Magnetic moments of GdCoSn (Pnma)

The starting structure is that of HoNiSn (Pnma), with Ho replaced by Gd, and Ni replaced by Co.

VASP relaxed the atoms and the lattice in PBE+U, with PBE PAW potentials (Co, Sn_d, Gd), a 520 eV cutoff, Gaussian smearing of 0.1 eV, U = 6 eV on Gd f and 4×6×4 k-points along the computed cell's own vectors. The spins are collinear and spin–orbit coupling is left out, so no moment has an orbital part. An atom's moment is the part within a sphere round it, so the atoms' moments needn't add up to the cell's. In a test, a search of spin orders like the one below ended with antiparallel spins for three in four known antiferromagnets, and with parallel ones for seven in eight ferromagnets.

Computing times, on virtual CPUs of a shared Intel Xeon server
Method | k-points | Work | Runs | Total CPU time
PBE+U (VASP) | 4×6×4 | 1 cell of 12 atoms, relaxed | 5 | 12 h
A total includes any relaxation, mostly from another method's geometry, and further runs for band edges, spin states, other properties or references, whose cells and meshes can differ.

The PBE+U formation energy is against the pure elements, each relaxed by the same method, and has no fitted corrections. In a test on known compounds, such values lay typically 0.05 eV per atom from measured enthalpies, and over 0.18 in one case of ten. It doesn't show whether the crystal is stable against other compounds.

The crystal is orthorhombic (Pnma). Its 12-atom cell in POSCAR format:
GdCoSn
1.0
7.1515 0 0
0 4.4669 0
0 0 7.7385
Co Sn Gd
4 4 4
Direct
0.2868 0.75 0.4025
0.2132 0.25 0.9025
0.7868 0.75 0.0975
0.7132 0.25 0.5975
0.3285 0.25 0.5784
0.1715 0.75 0.0784
0.8285 0.25 0.9216
0.6715 0.75 0.4216
0.4786 0.25 0.189
0.5214 0.75 0.811
0.9786 0.25 0.311
0.0214 0.75 0.689

Spin moments in μB, in the same order of atoms:
PBE+U: −0.23 −0.23 −0.23 −0.23 0.00 0.00 0.00 0.00 6.95 6.95 6.95 6.95

Net spin moment of the 12-atom cell: PBE+U gives 28.53 μB
Formation energy: PBE+U gives −0.440 eV/atom
Volume: PBE+U gives 20.60 Å³ per atom

In PBE+U the state given has antiparallel spins that don't cancel, and no gap or one of under 0.1 eV. Its spins started with sizes of 2.5 μB on Co and 7 μB on Gd. The crystal was first relaxed from a start with the spin of Gd opposed to those of the 3d metals, and two other patterns of signs were then tried at that geometry. The first state is the one given. The nearest other had antiparallel spins that cancel, and lay 8 meV per atom of Gd above it. So small a difference leaves the true order open. The relaxation kept the symmetry of the atoms and their starting spins. Any distortions of under 0.02 Å were then averaged out.